Crystal record: HfTi2N3 (P-3m1)

The starting structure is that of TiN (Fm-3m), with 1/3 of the Ti replaced by Hf in one ordered arrangement.

The geometry is from PBE (VASP, 520 eV cutoff) under symmetry constraints. Values from the machine-learned potential MACE-MPA-0 follow a separate relaxation.

Computing times, on virtual CPUs of a shared server
Method | k-points | One run
PBE (VASP) | 13×13×5 | 1.7 min on 1 CPU
MACE-MPA-0 | n/a | under 1 s on 1 CPU
One run is the wall time to compute the 6-atom cell from scratch, at fixed geometry with those k-points, plus any analysis of its bands, orbitals and charges, which differs between methods.

The density of states is a broadened average over interpolated bands, and can be 20% or more from the value at the Fermi level itself.

Property | PBE | MACE-MPA-0
Formation energy (eV/atom) | −1.722 | −1.784
Volume per atom (Å³) | 10.34 | 10.32
Bulk modulus (GPa) | 262 | 255
Density of states at E_F (states/eV per atom) | 0.37 | n/a
Shear modulus (GPa) | 171 | 150
Debye temperature from elasticity (K) | 681 | 639
Highest phonon at Γ (cm⁻¹) | 550 | 510

It has no band gap in PBE, and the states at the Fermi level are mainly Ti d.

At 0 K, PBE finds no imaginary vibration at the zone centre.

The crystal is trigonal (P-3m1). Its primitive cell in extended XYZ format, in Å:
6
Lattice="3.0923 0 0 -1.5462 2.678 0 0 0 7.4923" pbc="T T T"
N 0 1.785 1.314
N 0 0 3.746
N 1.546 0.893 6.179
Ti 0 1.785 4.922
Ti 1.546 0.893 2.57
Hf 0 0 0